Relaxed structures: Ti2Fe4SnC

Hydrostatic pressure was applied to Ti2Fe4SnC. The atoms and the lattice relaxed at each pressure.

Ti2Fe4SnC (P4/mmm), unstable to distortion according to a learned potential, relaxed in revTPSS (VASP):
{"group": "P4/mmm", "cell": {"a": 3.997, "c": 5.775}, "sites": [["C", "1b", 0, 0, 0.5], ["Fe", "4i", 0, 0.5, 0.273], ["Sn", "1c", 0.5, 0.5, 0], ["Ti", "1a", 0, 0, 0], ["Ti", "1d", 0.5, 0.5, 0.5]]}

Ti2Fe4SnC (P4/mmm), at 4 GPa, relaxed in PBEsol (VASP):
{"group": "P4/mmm", "cell": {"a": 3.956, "c": 5.753}, "sites": [["C", "1b", 0, 0, 0.5], ["Fe", "4i", 0, 0.5, 0.2754], ["Sn", "1c", 0.5, 0.5, 0], ["Ti", "1a", 0, 0, 0], ["Ti", "1d", 0.5, 0.5, 0.5]]}

Ti2Fe4SnC (P4/mmm), at 4 GPa, relaxed in revTPSS (VASP):
{"group": "P4/mmm", "cell": {"a": 3.975, "c": 5.744}, "sites": [["C", "1b", 0, 0, 0.5], ["Fe", "4i", 0, 0.5, 0.2731], ["Sn", "1c", 0.5, 0.5, 0], ["Ti", "1a", 0, 0, 0], ["Ti", "1d", 0.5, 0.5, 0.5]]}

Ti2Fe4SnC (P4/mmm), at 8 GPa, relaxed in PBEsol (VASP):
{"group": "P4/mmm", "cell": {"a": 3.935, "c": 5.724}, "sites": [["C", "1b", 0, 0, 0.5], ["Fe", "4i", 0, 0.5, 0.2754], ["Sn", "1c", 0.5, 0.5, 0], ["Ti", "1a", 0, 0, 0], ["Ti", "1d", 0.5, 0.5, 0.5]]}

Ti2Fe4SnC (P4/mmm), at 8 GPa, relaxed in revTPSS (VASP):
{"group": "P4/mmm", "cell": {"a": 3.954, "c": 5.716}, "sites": [["C", "1b", 0, 0, 0.5], ["Fe", "4i", 0, 0.5, 0.2731], ["Sn", "1c", 0.5, 0.5, 0], ["Ti", "1a", 0, 0, 0], ["Ti", "1d", 0.5, 0.5, 0.5]]}

Ti2Fe4SnC (P4/mmm), at 12 GPa, relaxed in PBEsol (VASP):
{"group": "P4/mmm", "cell": {"a": 3.915, "c": 5.697}, "sites": [["C", "1b", 0, 0, 0.5], ["Fe", "4i", 0, 0.5, 0.2754], ["Sn", "1c", 0.5, 0.5, 0], ["Ti", "1a", 0, 0, 0], ["Ti", "1d", 0.5, 0.5, 0.5]]}

Ti2Fe4SnC (P4/mmm), at 12 GPa, relaxed in revTPSS (VASP):
{"group": "P4/mmm", "cell": {"a": 3.934, "c": 5.689}, "sites": [["C", "1b", 0, 0, 0.5], ["Fe", "4i", 0, 0.5, 0.2732], ["Sn", "1c", 0.5, 0.5, 0], ["Ti", "1a", 0, 0, 0], ["Ti", "1d", 0.5, 0.5, 0.5]]}
